Relaxed structures: W2Mo3S2Se8

Sheets with different numbers of layers were taken from layered W2Mo3S2Se8, stacked as in the bulk. Each sheet stands free in vacuum, and its atoms and in-plane lattice relaxed.

W2Mo3S2Se8 (Cm), relaxed in rVV10:
{"group": "Cm", "cell": {"a": 13.146, "b": 3.329, "c": 14.97, "beta": 107.72}, "sites": [["Mo", "2a", 0.1645, 0.5, 0.3355], ["Mo", "2a", 0.2623, 0, 0.5323], ["Mo", "2a", 0.3694, 0.5, 0.7341], ["S", "2a", 0.3269, 0.5, 0.8819], ["S", "2a", 0.3394, 0.5, 0.4522], ["Se", "2a", 0.0091, 0, 0.2827], ["Se", "2a", 0.0607, 0, 0.8489], ["Se", "2a", 0.1057, 0.5, 0.4841], ["Se", "2a", 0.157, 0.5, 0.0507], ["Se", "2a", 0.2137, 0, 0.6861], ["Se", "2a", 0.255, 0, 0.2533], ["Se", "2a", 0.4112, 0, 0.0805], ["Se", "2a", 0.4533, 0, 0.6464], ["W", "2a", 0.0671, 0, 0.1338], ["W", "2a", 0.4691, 0, 0.9311]]}

W2Mo3S2Se8 (Cm), relaxed in r2SCAN+D3(BJ)-ATM:
{"group": "Cm", "cell": {"a": 13.223, "b": 3.28, "c": 14.81, "beta": 108.37}, "sites": [["Mo", "2a", 0.1642, 0.5, 0.3355], ["Mo", "2a", 0.2624, 0, 0.5324], ["Mo", "2a", 0.3693, 0.5, 0.7339], ["S", "2a", 0.3293, 0.5, 0.8816], ["S", "2a", 0.3371, 0.5, 0.4525], ["Se", "2a", 0.0118, 0, 0.2821], ["Se", "2a", 0.0575, 0, 0.8492], ["Se", "2a", 0.1089, 0.5, 0.4839], ["Se", "2a", 0.1541, 0.5, 0.0514], ["Se", "2a", 0.2167, 0, 0.6858], ["Se", "2a", 0.2518, 0, 0.2538], ["Se", "2a", 0.4142, 0, 0.08], ["Se", "2a", 0.4504, 0, 0.6467], ["W", "2a", 0.0671, 0, 0.1338], ["W", "2a", 0.4694, 0, 0.9312]]}

A sheet of W2Mo3S2Se8 (Cm), 1 layer, relaxed in r2SCAN+D3(BJ):
15
Lattice="14.2609 -0.0006 0 -0.3762 3.2547 0 0 0 16.5497" pbc="T T F"
Se 7.492 0.866 6.512
Se 13.186 1.524 6.635
Se 4.445 2.163 6.62
Se 10.162 2.824 6.564
S 1.865 0.216 6.841
Mo 9.357 1.082 8.206
Mo 6.395 2.388 8.21
Mo 3.745 0.433 8.32
W 12.003 3.037 8.281
W 0.773 1.738 8.35
S 7.507 0.868 9.706
Se 4.572 2.178 9.947
Se 10.074 2.814 9.898
Se 1.894 0.219 10.04
Se 13.104 1.515 9.972

A sheet of W2Mo3S2Se8 (Cm), 1 layer, relaxed in rVV10:
15
Lattice="14.4612 -0.0008 0 -0.3816 3.3009 0 0 0 16.5497" pbc="T T F"
Se 7.597 0.878 6.476
Se 10.305 2.864 6.531
Se 13.373 1.546 6.603
Se 4.506 2.193 6.59
S 1.891 0.219 6.823
Mo 9.488 1.097 8.203
Mo 6.485 2.422 8.208
Mo 3.797 0.439 8.322
W 12.171 3.079 8.282
W 0.785 1.763 8.353
S 7.612 0.88 9.723
Se 10.214 2.853 9.928
Se 13.288 1.536 10.005
Se 4.637 2.209 9.979
Se 1.922 0.222 10.076

A sheet of W2Mo3S2Se8 (Cm), 1 layer, relaxed in r2SCAN+D3(BJ)-ATM:
15
Lattice="14.2662 -0.0006 0 -0.3764 3.2559 0 0 0 16.5497" pbc="T T F"
Se 7.495 0.866 6.513
Se 13.191 1.525 6.636
Se 4.447 2.164 6.621
Se 10.166 2.825 6.565
S 1.866 0.216 6.842
Mo 9.361 1.082 8.206
Mo 6.397 2.389 8.21
Mo 3.746 0.433 8.319
W 12.007 3.038 8.281
W 0.773 1.739 8.35
S 7.51 0.868 9.706
Se 4.573 2.178 9.947
Se 10.078 2.815 9.897
Se 1.895 0.219 10.039
Se 13.109 1.515 9.971

A sheet of W2Mo3S2Se8 (Cm), 2 layers, relaxed in r2SCAN+D3(BJ):
30
Lattice="14.2601 -0.0005 0 -0.3762 3.2543 0 0 0 23.0577" pbc="T T F"
Se 7.484 0.865 6.536
Se 13.177 1.523 6.629
Se 4.447 2.163 6.633
Se 10.148 2.822 6.576
S 1.865 0.216 6.833
Mo 9.353 1.081 8.223
Mo 6.389 2.387 8.234
Mo 3.735 0.432 8.324
W 0.769 1.738 8.34
W 12 3.036 8.279
S 7.505 0.868 9.732
Se 10.082 2.814 9.907
Se 1.876 0.217 10.035
Se 13.108 1.515 9.964
Se 4.552 2.175 9.955
Se 6.424 2.391 13.02
Se 3.75 0.434 13.117
Se 9.446 1.092 13.081
Se 12.09 3.046 13.139
S 0.78 1.739 13.326
Mo 5.693 0.658 14.713
Mo 8.276 2.606 14.725
W 0.066 0.008 14.838
W 11.292 1.305 14.789
Mo 2.662 1.957 14.807
S 6.42 2.391 16.216
Se 3.859 0.446 16.439
Se 9.371 1.083 16.416
Se 0.812 1.743 16.525
Se 12.028 3.039 16.472

A sheet of W2Mo3S2Se8 (Cm), 2 layers, relaxed in rVV10:
30
Lattice="14.478 -0.0007 0 -0.382 3.3044 0 0 0 23.0577" pbc="T T F"
Se 7.598 0.878 6.484
Se 10.304 2.865 6.526
Se 13.38 1.547 6.58
Se 4.514 2.196 6.586
S 1.893 0.219 6.798
Mo 9.495 1.098 8.203
Mo 6.488 2.424 8.214
Mo 3.791 0.438 8.308
W 0.782 1.765 8.324
W 12.184 3.083 8.262
S 7.619 0.881 9.732
Se 10.234 2.857 9.92
Se 13.309 1.538 9.981
Se 4.623 2.209 9.968
Se 1.905 0.22 10.055
Se 6.523 2.428 13.002
Se 3.807 0.44 13.105
Se 9.589 1.108 13.066
Se 12.275 3.093 13.125
S 0.792 1.766 13.323
Mo 5.781 0.668 14.728
Mo 8.401 2.645 14.742
W 11.464 1.325 14.807
Mo 2.701 1.987 14.826
W 0.068 0.008 14.857
S 6.517 2.428 16.25
Se 3.919 0.453 16.486
Se 9.513 1.1 16.464
Se 12.212 3.086 16.522
Se 0.824 1.77 16.577

A sheet of W2Mo3S2Se8 (Cm), 2 layers, relaxed in r2SCAN+D3(BJ)-ATM:
30
Lattice="14.2733 -0.0005 0 -0.3765 3.2573 0 0 0 23.0577" pbc="T T F"
Se 7.49 0.866 6.5
Se 10.157 2.825 6.541
Se 13.188 1.525 6.596
Se 4.449 2.165 6.598
S 1.864 0.216 6.801
Mo 9.36 1.082 8.187
Mo 6.394 2.39 8.197
W 12.009 3.039 8.245
Mo 3.738 0.432 8.29
W 0.768 1.739 8.307
S 7.51 0.868 9.694
Se 13.117 1.516 9.931
Se 4.557 2.177 9.92
Se 10.088 2.817 9.871
Se 1.878 0.217 10.001
Se 9.458 1.093 13.114
Se 6.43 2.394 13.054
Se 3.754 0.434 13.153
Se 12.104 3.05 13.174
S 0.782 1.741 13.363
Mo 5.699 0.659 14.747
W 11.305 1.307 14.823
Mo 2.666 1.959 14.844
Mo 8.285 2.608 14.757
W 0.068 0.008 14.875
S 6.428 2.393 16.248
Se 9.381 1.084 16.447
Se 3.865 0.447 16.474
Se 12.04 3.042 16.506
Se 0.814 1.744 16.562
